Relaxed structures: WMoTe4

Biaxial strain was applied to WMoTe4 in the (0001) plane. Positive strain is tensile. The atoms and the rest of the lattice relaxed, so that the only stress is the imposed one.

WMoTe4 (P-3m1), -1.5% biaxial strain in the (0001) plane, relaxed in rev-vdW-DF2 (VASP):
{"group": "P-3m1", "cell": {"a": 3.482, "c": 28.395}, "sites": [["Mo", "2d", "1/3", "2/3", 0.3752], ["Te", "2d", "1/3", "2/3", 0.0603], ["Te", "2d", "1/3", "2/3", 0.1902], ["Te", "2d", "1/3", "2/3", 0.5601], ["Te", "2d", "1/3", "2/3", 0.6894], ["W", "2d", "1/3", "2/3", 0.8748]]}

WMoTe4 (P-3m1), -0.75% biaxial strain in the (0001) plane, relaxed in rev-vdW-DF2 (VASP):
{"group": "P-3m1", "cell": {"a": 3.508, "c": 28.278}, "sites": [["Mo", "2d", "1/3", "2/3", 0.3752], ["Te", "2d", "1/3", "2/3", 0.0604], ["Te", "2d", "1/3", "2/3", 0.1901], ["Te", "2d", "1/3", "2/3", 0.5602], ["Te", "2d", "1/3", "2/3", 0.6893], ["W", "2d", "1/3", "2/3", 0.8748]]}

WMoTe4 (P-3m1), +0.75% biaxial strain in the (0001) plane, relaxed in rev-vdW-DF2 (VASP):
{"group": "P-3m1", "cell": {"a": 3.561, "c": 28.071}, "sites": [["Mo", "2d", "1/3", "2/3", 0.3753], ["Te", "2d", "1/3", "2/3", 0.0606], ["Te", "2d", "1/3", "2/3", 0.1898], ["Te", "2d", "1/3", "2/3", 0.5604], ["Te", "2d", "1/3", "2/3", 0.689], ["W", "2d", "1/3", "2/3", 0.8748]]}

WMoTe4 (P-3m1), +1.5% biaxial strain in the (0001) plane, relaxed in rev-vdW-DF2 (VASP):
{"group": "P-3m1", "cell": {"a": 3.588, "c": 27.936}, "sites": [["Mo", "2d", "1/3", "2/3", 0.3752], ["Te", "2d", "1/3", "2/3", 0.0607], ["Te", "2d", "1/3", "2/3", 0.1898], ["Te", "2d", "1/3", "2/3", 0.5605], ["Te", "2d", "1/3", "2/3", 0.6891], ["W", "2d", "1/3", "2/3", 0.8748]]}

WMoTe4 (P-3m1), +1.5% biaxial strain in the (0001) plane, other dimensions held, relaxed in rev-vdW-DF2 (VASP):
{"group": "P-3m1", "cell": {"a": 3.588, "c": 28.19}, "sites": [["Mo", "2d", "1/3", "2/3", 0.3752], ["Te", "2d", "1/3", "2/3", 0.0613], ["Te", "2d", "1/3", "2/3", 0.1893], ["Te", "2d", "1/3", "2/3", 0.561], ["Te", "2d", "1/3", "2/3", 0.6886], ["W", "2d", "1/3", "2/3", 0.8747]]}
